MnCoP (Pnma)

The starting structure is Materials Project mp-20249.

Method
VASP relaxed the atoms and the lattice in PBE, with PBE PAW potentials (P, Mn_pv, Co), a 520 eV cutoff, Gaussian smearing of 0.1 eV and 5×8×4 k-points along the computed cell's own vectors. The spins are collinear and spin–orbit coupling is left out, so no moment has an orbital part. An atom's moment is the part within a sphere round it, so the atoms' moments needn't add up to the cell's. In a test, such moments on V to Ni lay typically 0.2 to 0.4 μB from measured ordered moments. In a test, a search of spin orders like the one below ended with antiparallel spins for three in four known antiferromagnets, and with parallel ones for seven in eight ferromagnets.

Computing times, on virtual CPUs of a shared server
Method | k-points | Work | Runs | Total CPU time
PBE (VASP) | 5×8×4 | 1 cell of 12 atoms, relaxed | 6 | 3 h
A total includes any relaxation, mostly from another method's geometry, and further runs for band edges, spin states, other properties or references, whose cells and meshes can differ.

The PBE formation energy is against the pure elements, each relaxed by the same method, and has no fitted corrections. In a test on known compounds, such values lay typically 0.05 eV per atom from measured enthalpies, and over 0.18 in one case of ten. It doesn't show whether the crystal is stable against other compounds.

Structure
The crystal is orthorhombic (Pnma). Its 12-atom cell in extended XYZ format, in Å:
12
Lattice="5.8828 0 0 0 3.4477 0 0 0 6.668" pbc="T T T"
P 4.318 0.862 2.493
P 1.565 2.586 4.175
P 1.376 0.862 0.841
P 4.507 2.586 5.827
Mn 0.163 2.586 2.218
Mn 5.72 0.862 4.45
Mn 3.105 2.586 1.116
Mn 2.778 0.862 5.552
Co 2.106 0.862 2.899
Co 3.777 2.586 3.769
Co 5.047 0.862 0.435
Co 0.836 2.586 6.233

Spin moments in μB, in the same order of atoms:
PBE: −0.06 −0.06 −0.06 −0.06 2.74 2.74 2.74 2.74 0.31 0.31 0.31 0.31

Results
Net spin moment of the 12-atom cell: PBE gives 11.91 μB
Formation energy: PBE gives −0.645 eV/atom
Volume: PBE gives 11.27 Å³ per atom

In PBE the state given has parallel spins, and no gap or one of under 0.1 eV. Its spins started with sizes of 4 μB on Mn and 2.5 μB on Co. The crystal was first relaxed from a start with parallel spins, and two other patterns of signs were then tried at that geometry. The first state is the one given. The nearest other had antiparallel spins that cancel, and lay 51 meV per atom of Mn above it. An order that wasn't tried may lie lower. The relaxation kept the symmetry of the atoms and their starting spins. Any distortions of under 0.02 Å were then averaged out.

Experiment
The measured lattice constant a is 5.947 Å (Fruchart et al., 1980; the middle of 3 reports), while PBE gives 5.883 Å. The measured lattice constant b is 3.4997 Å (Radhakrishna et al., 1990; the middle of 3 reports), while PBE gives 3.448 Å. The measured lattice constant c is 6.717 Å (Fruchart et al., 1980; the middle of 3 reports), while PBE gives 6.668 Å. The measured saturation moment per atom is 1.01 μB (Fruchart et al., 1969; it includes the orbital moment), while PBE gives 0.99 μB.